Trigonal GeHf2C3 from first principles

GeHf2C3 was derived from TiSi2C3 (P3m1; itself made from SiC by substitution) by replacing Ti by Ge, then replacing Si by Hf.

The geometry is from r2SCAN (our DFT code, 500 eV cutoff) under symmetry constraints. Single-point runs followed with the hybrid HSE06 (our DFT code). Values from PBEsol (our DFT code) follow a separate relaxation.

Computing times, on virtual CPUs of a shared AMD EPYC server
Method | k-points | One run
r2SCAN (our DFT code) | 8×8×2 | 53 s on 1 CPU
PBEsol (our DFT code) | 8×8×2 | 22 s on 1 CPU
r2SCAN-L (VASP) | 8×8×2 | not given
B3PW91 (VASP) | 5×5×1 | not given
HSE06 (our DFT code) | 5×5×1 | 69 s on 1 CPU
One run is the wall time to compute the 12-atom cell from scratch, at fixed geometry with those k-points, plus any analysis of its bands, orbitals and charges, which differs between methods.

The formation energy's elemental references include diamond-cubic C.

Band gap (eV): r2SCAN gives 0.89, HSE06 gives 1.27, PBEsol gives 0.49
Formation energy (eV/atom): r2SCAN gives −0.143, PBEsol gives 0.023
Volume per atom (Å³): r2SCAN gives 14.65, PBEsol gives 14.44
Bulk modulus (GPa): PBEsol gives 159
Harmonic-mean hole mass (m_e): r2SCAN gives 1.41, PBEsol gives 1.42
Shear modulus (GPa): PBEsol gives 51

In r2SCAN the gap is indirect; the conduction edge is mainly Hf d. The hybrid B3PW91 in the program VASP disagrees on the band gap, giving 1.73 eV. GLLB-SC in the program GPAW has no result, as it didn't converge within the allowed steps.

At 0 K, r2SCAN finds no imaginary vibration at the zone centre.

The crystal is trigonal (P3m1). Its primitive cell in fractional coordinates:
a, b, c = 3.451, 3.451, 17.049 Å; α, β, γ = 90°, 90°, 120°
C 0 0 0.861
C 0 0 0.383
C 0.3333 0.6667 0.7079
C 0.6667 0.3333 0.2093
C 0.6667 0.3333 0.5543
C 0.3333 0.6667 0.0347
Hf 0.6667 0.3333 0.3375
Hf 0.3333 0.6667 0.1629
Hf 0 0 0.5099
Hf 0 0 0.9902
Ge 0.3333 0.6667 0.8249
Ge 0.6667 0.3333 0.6708

Hf has 4 C at 2.13 to 2.20 Å; Ge has 4 C at 1.99 to 2.09 Å.